Crystal record: HfZr3CN3 (P3m1)

The starting structure is that of ZrN (P-3m1), with 1/4 of the Zr replaced by Hf and 1/4 of the N replaced by C in one ordered arrangement.

Method
VASP relaxed the cell in r2SCAN, with PBE PAW potentials (C, N, Zr_sv, Hf_pv), a 520 eV cutoff, Gaussian smearing of 0.1 eV. A copy was also relaxed with the machine-learned potential PET-OMAD-S.

Computing times, on virtual CPUs of a shared AMD EPYC server
Method | k-points | One run
r2SCAN (VASP) | 14×14×4 | not given
r2SCAN (GPAW) | 14×14×4 | 8 min on 8 CPUs
LAK (VASP) | 14×14×4 | not given
PET-OMAD-S | n/a | under 1 s on 1 CPU
One run is the wall time to compute the 8-atom cell from scratch, at fixed geometry with those k-points, plus any analysis of its bands, orbitals and charges, which differs between methods.

The formation energy's elemental references include diamond-cubic C. The density of states is a broadened average over interpolated bands, and can be 20% or more from the value at the Fermi level itself. The k-mesh alone can make changes of about 3% in the density of states, so its trend here is hardly resolved.

Structure
The crystal is trigonal (P3m1). Its primitive cell in fractional coordinates:
a, b, c = 3.196, 3.196, 11.02 Å; α, β, γ = 90°, 90°, 120°
C 0 0 0.0006
N 0 0 0.7449
N 0 0 0.4972
N 0 0 0.2574
Zr 0.6667 0.3333 0.6234
Zr 0.3333 0.6667 0.8772
Zr 0.6667 0.3333 0.1234
Hf 0.3333 0.6667 0.3759

Properties
Property | Method and value
Formation energy (eV/atom) | r2SCAN gives −1.685, PET-OMAD-S gives −1.634
Bulk modulus (GPa) | PET-OMAD-S gives 223
Density of states within 0.4 eV of E_F (states/eV per atom) | r2SCAN gives 0.24

Stability
At 0 K, PET-OMAD-S finds no imaginary vibration in a supercell of 32 atoms.